TiS5 (Cmcm)

The starting structure is a calculated one from the Open Quantum Materials Database.

How was it computed?
r2SCAN+D3(BJ): meta-GGA DFT (our DFT code), gave the structure
rVV10: plane-wave DFT (our DFT code), relaxed for itself
MACE-MPA-0+D3(BJ): machine-learned potential, relaxed for itself
HSE06+D3(BJ): hybrid DFT (our DFT code), relaxed for itself

Computing times, on virtual CPUs of a shared AMD EPYC server
Method | k-points | One run
r2SCAN+D3(BJ) (our DFT code) | 7×7×2 | 55 s on 1 CPU
rVV10 (our DFT code) | 7×7×2 | 48 s on 1 CPU
r2SCAN (our DFT code) | 7×7×2 | 25 s on 1 CPU
MS-PBEl (VASP) | 7×7×2 | not given
HSE06+D3(BJ) (our DFT code) | 5×5×2 | 48 s on 2 CPUs
MACE-MPA-0+D3(BJ) | n/a | under 1 s on 1 CPU
PBEsol+DMFT (w2dynamics) | 10×10×4 | not given
One run is the wall time to compute the 12-atom cell from scratch, at fixed geometry with those k-points, plus any analysis of its bands, orbitals and charges, which differs between methods. Semilocal runs correct the energies, forces and stresses of HSE06+D3(BJ) (our DFT code) for a coarse k-mesh, and a single run's time leaves them out. DMFT's k-points and times are for primitive cells, which can have fewer atoms, and one run covers its bands and all the iterations of its loop.

The formation energy's elemental references include the S8 molecule. HSE06+D3(BJ) (our DFT code): In tests on layered crystals, this functional made a layer's own lattice about 1% too small, and put the layers about 3% too close. A review of the runs doubts the band gap from PBEsol+DMFT (w2dynamics), as the k-points may have missed a band edge, or a crossing of bands.

What does the calculation predict?
Property | Method and value
Formation energy (eV/atom) | r2SCAN+D3(BJ) gives −0.764, rVV10 gives −0.716, MACE-MPA-0+D3(BJ) gives −0.683, HSE06+D3(BJ) gives −0.781
Volume per atom (Å³) | r2SCAN+D3(BJ) gives 20.13, rVV10 gives 20.91, MACE-MPA-0+D3(BJ) gives 20.50, HSE06+D3(BJ) gives 18.98
Highest TO phonon at Γ (cm⁻¹) | rVV10 gives 518, MACE-MPA-0+D3(BJ) gives 526

It has no band gap in r2SCAN+D3(BJ). Dynamical mean-field theory (PBEsol+DMFT in w2dynamics; U = 3.7 eV and J = 0.57 eV on Ti d; a static U of 3 eV on S p) describes the paramagnet at 600 K. Such results depend on U and J, and a gap is typically 0.6 eV off. The paramagnet is an insulator, whose states are 7% Ti d just below the gap and 67% just above. It has a gap of about 0.3 eV and no large unscreened d moment.

What is known of its stability?
At 0 K, rVV10 finds it unstable, with imaginary vibration at the zone centre (down to 189i cm⁻¹).

Where are the atoms?
data_TiS5
_symmetry_space_group_name_H-M 'Cmcm'
_symmetry_Int_Tables_number 63
_cell_length_a 3.344
_cell_length_b 12.772
_cell_length_c 11.314
_cell_angle_alpha 90
_cell_angle_beta 90
_cell_angle_gamma 90
loop_
_atom_site_label
_atom_site_fract_x
_atom_site_fract_y
_atom_site_fract_z
S1 0 0.1809 0.25
S2 0 0.7209 0.0577
S3 0 0.4372 0.1593
Ti1 0 0.1793 0.75

Ti has 8 S at 2.45 to 2.52 Å.